Relaxed structures: C2CuN2Se2

Hydrostatic pressure was applied to C2CuN2Se2. The atoms and the lattice relaxed at each pressure.

C2CuN2Se2 (C2/m), spin-polarized, unstable to distortion according to a learned potential, relaxed in rVV10 (our DFT code):
{"group": "C2/m", "cell": {"a": 12.189, "b": 3.593, "c": 5.823, "beta": 94.97}, "sites": [["C", "4i", 0.13, 0.5, 0.4388], ["Cu", "2a", 0, 0, 0], ["N", "4i", 0.1313, 0.5, 0.6401], ["Se", "4i", 0.1348, 0.5, 0.1198]]}

C2CuN2Se2 (C2/m), spin-polarized, unstable to distortion according to a learned potential, relaxed in LDA (CP2K):
{"group": "C2/m", "cell": {"a": 11.711, "b": 3.499, "c": 5.653, "beta": 94.12}, "sites": [["C", "4i", 0.1297, 0.5, 0.4405], ["Cu", "2a", 0, 0, 0], ["N", "4i", 0.1308, 0.5, 0.6475], ["Se", "4i", 0.1353, 0.5, 0.1173]]}

C2CuN2Se2 (C2/m), at 0.5 GPa, spin-polarized, relaxed in r2SCAN+D3(BJ) (our DFT code):
{"group": "C2/m", "cell": {"a": 11.967, "b": 3.519, "c": 5.775, "beta": 95.47}, "sites": [["C", "4i", 0.1284, 0.5, 0.44], ["Cu", "2a", 0, 0, 0], ["N", "4i", 0.1294, 0.5, 0.6413], ["Se", "4i", 0.1345, 0.5, 0.125]]}

C2CuN2Se2 (C2/m), at 0.5 GPa, spin-polarized, relaxed in rVV10 (our DFT code):
{"group": "C2/m", "cell": {"a": 12.017, "b": 3.579, "c": 5.806, "beta": 94.73}, "sites": [["C", "4i", 0.1305, 0.5, 0.4413], ["Cu", "2a", 0, 0, 0], ["N", "4i", 0.1317, 0.5, 0.6431], ["Se", "4i", 0.136, 0.5, 0.1217]]}

C2CuN2Se2 (C2/m), at 0.5 GPa, spin-polarized, relaxed in HSE06+D3(BJ) (our DFT code):
{"group": "C2/m", "cell": {"a": 11.917, "b": 3.546, "c": 5.733, "beta": 95.86}, "sites": [["C", "4i", 0.1283, 0.5, 0.4402], ["Cu", "2a", 0, 0, 0], ["N", "4i", 0.1291, 0.5, 0.6416], ["Se", "4i", 0.1357, 0.5, 0.1229]]}

C2CuN2Se2 (C2/m), at 0.5 GPa, spin-polarized, relaxed in LDA (CP2K):
{"group": "C2/m", "cell": {"a": 11.54, "b": 3.489, "c": 5.64, "beta": 93.94}, "sites": [["C", "4i", 0.1305, 0.5, 0.4431], ["Cu", "2a", 0, 0, 0], ["N", "4i", 0.1316, 0.5, 0.6506], ["Se", "4i", 0.1365, 0.5, 0.1195]]}

C2CuN2Se2 (C2/m), at 1 GPa, spin-polarized, relaxed in r2SCAN+D3(BJ) (our DFT code):
{"group": "C2/m", "cell": {"a": 11.818, "b": 3.5, "c": 5.759, "beta": 95.1}, "sites": [["C", "4i", 0.129, 0.5, 0.4419], ["Cu", "2a", 0, 0, 0], ["N", "4i", 0.1298, 0.5, 0.6436], ["Se", "4i", 0.1356, 0.5, 0.1262]]}

C2CuN2Se2 (C2/m), at 1 GPa, spin-polarized, relaxed in rVV10 (our DFT code):
{"group": "C2/m", "cell": {"a": 11.872, "b": 3.565, "c": 5.792, "beta": 94.53}, "sites": [["C", "4i", 0.131, 0.5, 0.4433], ["Cu", "2a", 0, 0, 0], ["N", "4i", 0.1321, 0.5, 0.6457], ["Se", "4i", 0.137, 0.5, 0.1234]]}

C2CuN2Se2 (C2/m), at 1 GPa, spin-polarized, relaxed in HSE06+D3(BJ) (our DFT code):
{"group": "C2/m", "cell": {"a": 11.775, "b": 3.532, "c": 5.716, "beta": 95.66}, "sites": [["C", "4i", 0.1289, 0.5, 0.442], ["Cu", "2a", 0, 0, 0], ["N", "4i", 0.1296, 0.5, 0.644], ["Se", "4i", 0.1368, 0.5, 0.1241]]}

C2CuN2Se2 (C2/m), at 1 GPa, spin-polarized, relaxed in LDA (CP2K):
{"group": "C2/m", "cell": {"a": 11.41, "b": 3.479, "c": 5.628, "beta": 93.8}, "sites": [["C", "4i", 0.131, 0.5, 0.4449], ["Cu", "2a", 0, 0, 0], ["N", "4i", 0.1321, 0.5, 0.6528], ["Se", "4i", 0.1375, 0.5, 0.121]]}

C2CuN2Se2 (C2/m), at 2 GPa, spin-polarized, relaxed in r2SCAN+D3(BJ) (our DFT code):
{"group": "C2/m", "cell": {"a": 11.513, "b": 3.469, "c": 5.738, "beta": 94.0}, "sites": [["C", "4i", 0.1301, 0.5, 0.4456], ["Cu", "2a", 0, 0, 0], ["N", "4i", 0.1306, 0.5, 0.6481], ["Se", "4i", 0.137, 0.5, 0.1293]]}

C2CuN2Se2 (C2/m), at 2 GPa, spin-polarized, relaxed in rVV10 (our DFT code):
{"group": "C2/m", "cell": {"a": 11.643, "b": 3.539, "c": 5.766, "beta": 94.15}, "sites": [["C", "4i", 0.1316, 0.5, 0.4466], ["Cu", "2a", 0, 0, 0], ["N", "4i", 0.1324, 0.5, 0.6497], ["Se", "4i", 0.1385, 0.5, 0.126]]}

C2CuN2Se2 (C2/m), at 2 GPa, spin-polarized, relaxed in HSE06+D3(BJ) (our DFT code) (doubtful):
{"group": "C2/m", "cell": {"a": 11.543, "b": 3.506, "c": 5.687, "beta": 95.3}, "sites": [["C", "4i", 0.1297, 0.5, 0.4448], ["Cu", "2a", 0, 0, 0], ["N", "4i", 0.1302, 0.5, 0.6478], ["Se", "4i", 0.1387, 0.5, 0.1261]]}

C2CuN2Se2 (C2/m), at 2 GPa, spin-polarized, relaxed in LDA (CP2K):
{"group": "C2/m", "cell": {"a": 11.206, "b": 3.458, "c": 5.608, "beta": 93.48}, "sites": [["C", "4i", 0.1318, 0.5, 0.4473], ["Cu", "2a", 0, 0, 0], ["N", "4i", 0.1329, 0.5, 0.6559], ["Se", "4i", 0.1391, 0.5, 0.1229]]}
